Crystal record: V5Hg3B (P63/mcm)

The starting structure is that of Zr5BSn3 (P63/mcm), with Zr replaced by V, and Sn replaced by Hg.

VASP relaxed the atoms and the lattice in PBE, with PBE PAW potentials (B, V_pv, Hg), a 520 eV cutoff, Gaussian smearing of 0.1 eV and 4×4×6 k-points along the computed cell's own vectors. The spins are collinear and spin–orbit coupling is left out, so no moment has an orbital part. An atom's moment is the part within a sphere round it, so the atoms' moments needn't add up to the cell's. In a test, such moments on V to Ni lay typically 0.2 to 0.4 μB from measured ordered moments. In a test, a search of spin orders like the one below ended with antiparallel spins for three in four known antiferromagnets, and with parallel ones for seven in eight ferromagnets.

Computing times, on virtual CPUs of a shared server
Method | k-points | Work | Runs | Total CPU time
PBE (VASP) | 4×4×6 | 1 cell of 18 atoms, relaxed | 8 | 2.7 h
A total includes any relaxation, mostly from another method's geometry, and further runs for band edges, spin states, other properties or references, whose cells and meshes can differ.

A machine-learned potential finds that the relaxed structure, once disturbed, distorts and gains about 5 meV per atom or more. The PBE formation energy is against the pure elements, each relaxed by the same method, and has no fitted corrections. In a test on known compounds, such values lay typically 0.05 eV per atom from measured enthalpies, and over 0.18 in one case of ten.

The crystal is hexagonal (P63/mcm). Its 18-atom cell in POSCAR format:
V5Hg3B
1.0
8.1687 0 0
-4.0843 7.0743 0
0 0 4.8406
B V Hg
2 10 6
Direct
0 0 0.5
0 0 0
0.3333 0.6667 0.5
0.6667 0.3333 0.5
0.6667 0.3333 0
0.3333 0.6667 0
0.7887 0 0.25
0 0.7887 0.25
0.2113 0.2113 0.25
0.2113 0 0.75
0 0.2113 0.75
0.7887 0.7887 0.75
0.3968 0 0.25
0 0.3968 0.25
0.6032 0.6032 0.25
0.6032 0 0.75
0 0.6032 0.75
0.3968 0.3968 0.75

Spin moments in μB, in the same order of atoms:
PBE: 0.00 0.00 1.30 −1.30 1.30 −1.30 0.00 0.00 0.00 0.00 0.00 0.00 0.00 0.00 0.00 0.00 0.00 0.00

Property | Method and value
Net spin moment of the 18-atom cell | PBE gives 0.00 μB
Formation energy | PBE gives 0.224 eV/atom
Volume | PBE gives 15.54 Å³ per atom

In PBE the state given has antiparallel spins that cancel, and no gap or one of under 0.1 eV. Its spins started with sizes of 2.5 μB on some of the V. The crystal was first relaxed from a start with parallel spins, and two other patterns of signs were then tried at that geometry. The lower lay 15 meV per atom of V below the first state, so it was relaxed in its turn and is the one given. The first had parallel spins, with a net moment of 2.43 μB for this cell. An order that wasn't tried may lie lower. The relaxation kept the symmetry of the atoms and their starting spins. Any distortions of under 0.02 Å were then averaged out.

As the formation energy is positive, the crystal is unstable against its elements in this method.